Ti3Zr3VBi2 (P-62m)

This crystal was modelled from Hf3Zr3VBi2 (P-62m) by replacing Hf by Ti.

How was it computed?
We optimised the atoms and lattice with plane-wave r2SCAN, keeping the symmetry. For comparison we relaxed it with the hybrid HSE06, PBEsol and the machine-learned potential PET-OMat-S.

Computing times, on virtual CPUs of a shared AMD EPYC server
Method | k-points | One run
r2SCAN | 5×5×8 | 52 s on 1 CPU
PBEsol | 5×5×8 | 36 s on 1 CPU
r2SCAN+SOC | 5×5×8 | 2.1 min on 1 CPU
HSE06 | 5×5×8 | 86 s on 6 CPUs
HSE12 | 5×5×8 | 81 s on 6 CPUs
PET-OMat-S | n/a | under 1 s on 1 CPU
One run is the wall time to compute the 9-atom cell from scratch, at fixed geometry with those k-points, plus any analysis of its bands, orbitals and charges, which differs between methods.

HSE06 tends to make a metal's bands too wide and its moments too large, so a GGA is often nearer to measurement. The density of states is a broadened average over interpolated bands, and can be 20% or more from the value at the Fermi level itself.

What does the calculation predict?
Method | Formation energy (eV/atom) | Volume per atom (Å³) | Bulk modulus (GPa) | Density of states at E_F (states/eV per atom)
r2SCAN | −0.275 | 20.87 | n/a | 0.92
HSE06 | −0.304 | 20.70 | n/a | 0.53
PBEsol | −0.256 | 20.18 | n/a | 0.97
PET-OMat-S | −0.218 | 21.09 | 93 | n/a

It has no band gap in r2SCAN, and the states at the Fermi level are mainly Ti d and Zr d. It has none in HSE06 or HSE12 either.

What is known of its stability?
At 0 K, PET-OMat-S finds no imaginary vibration in a supercell of 18 atoms.

Where are the atoms?
The crystal is hexagonal (P-62m). Its primitive cell in extended XYZ format, in Å:
9
Lattice="7.4604 0 0 -3.7302 6.4609 0 0 0 3.8963" pbc="T T T"
V 0 0 1.948
Zr -1.46 2.528 1.948
Zr 2.919 0 1.948
Zr 2.27 3.933 1.948
Ti -2.896 5.017 0
Ti 5.793 0 0
Ti 0.834 1.444 0
Bi 3.73 2.154 0
Bi 0 4.307 0